Computed properties of Li2ZnHfS4 (P-42m)

This crystal was built from Cu2ZnSnS4 (P-42m) by replacing Sn by Hf, then replacing Cu by Li.

PBEsol: plane-wave DFT (VASP), gave the structure
HSE06: hybrid DFT (Quantum ESPRESSO), at the PBEsol geometry
SevenNet-0: machine-learned potential, relaxed for itself
r2SCAN: meta-GGA DFT (GPAW), relaxed for itself

Computing times, on virtual CPUs of a shared Intel Xeon server
Method | k-points | One run
PBEsol (VASP) | 5×5×5 | not given
r2SCAN (GPAW) | 5×5×5 | 1.9 min on 2 CPUs
HSE06 (Quantum ESPRESSO) | 3×3×3 | not given
RS-DDH (VASP) | 3×3×3 | not given
SevenNet-0 | n/a | under 1 s on 1 CPU
One run is the wall time to compute the 8-atom cell from scratch, at fixed geometry with those k-points, plus any analysis of its bands, orbitals and charges, which differs between methods. One run of RS-DDH (VASP) leaves out the run for its permittivity.

The HSE06 k-mesh misses a band edge, which was reached by a step of 0.21 eV along the PBEsol bands. The formation energy's elemental references include the S8 molecule.

The crystal is tetragonal, P-42m (No. 111), with a = 5.426 Å, c = 5.693 Å. Its sites are S 4n (0.254, 0.254, 0.258); Li 2e (0, 1/2, 0); Zn 1b (1/2, 1/2, 1/2); Hf 1c (0, 0, 1/2). Li has 4 S at 2.41 Å; Hf has 4 S at 2.39 Å; Zn has 4 S at 2.34 Å.

At 0 K, PBEsol finds no imaginary vibration at the zone centre.

Property | PBEsol | HSE06 | SevenNet-0 | r2SCAN
Band gap (eV) | 2.12 | 3.09 | n/a | 2.59
Formation energy (eV/atom) | −1.220 | n/a | −1.233 | −1.439
Volume per atom (Å³) | 20.95 | n/a | 21.77 | 21.48
Mean static permittivity | 8.0 | n/a | n/a | n/a
Bulk modulus (GPa) | 44 | n/a | 39 | 44
Harmonic-mean electron mass (m_e) | 0.492 | n/a | n/a | n/a
Long-wavelength refractive index | 2.22 | n/a | n/a | n/a
Shear modulus (GPa) | 14 | n/a | 15 | 17
Debye temperature from elasticity (K) | 234 | n/a | 242 | 255

In PBEsol the gap is indirect; the valence edge is mainly S p; the conduction edge is mainly Hf d and Zn s.